Relaxed structures: CuGaS2

In CuGaS2, every Ga atom was replaced by Al or In. Each began in the structure of CuGaS2, and the atoms and the lattice relaxed within its symmetry.

CuGaS2 (P63/mmc), relaxed in PBE (GPAW):
{"group": "P6_3/mmc", "cell": {"a": 3.657, "c": 13.847}, "sites": [["Cu", "2c", "1/3", "2/3", 0.25], ["Ga", "2a", 0, 0, 0], ["S", "4f", "1/3", "2/3", 0.0947]]}

CuAlS2 (P63/mmc), relaxed in PBE (GPAW):
{"group": "P6_3/mmc", "cell": {"a": 3.571, "c": 13.773}, "sites": [["Al", "2a", 0, 0, 0], ["Cu", "2c", "1/3", "2/3", 0.25], ["S", "4f", "1/3", "2/3", 0.0933]]}

CuInS2 (P63/mmc), relaxed in PBE (GPAW):
{"group": "P6_3/mmc", "cell": {"a": 3.928, "c": 14.09}, "sites": [["Cu", "2c", "1/3", "2/3", 0.25], ["In", "2a", 0, 0, 0], ["S", "4f", "1/3", "2/3", 0.0978]]}

CuAlS2 (P63/mmc), held on the lattice of CuGaS2, relaxed in PBEsol (VASP):
{"group": "P6_3/mmc", "cell": {"a": 3.58, "c": 13.664}, "sites": [["Al", "2a", 0, 0, 0], ["Cu", "2c", "1/3", "2/3", 0.25], ["S", "4f", "1/3", "2/3", 0.0937]]}

CuAlS2 (P63/mmc), held on the lattice of CuGaS2, relaxed in PBE (GPAW):
{"group": "P6_3/mmc", "cell": {"a": 3.657, "c": 13.847}, "sites": [["Al", "2a", 0, 0, 0], ["Cu", "2c", "1/3", "2/3", 0.25], ["S", "4f", "1/3", "2/3", 0.0926]]}
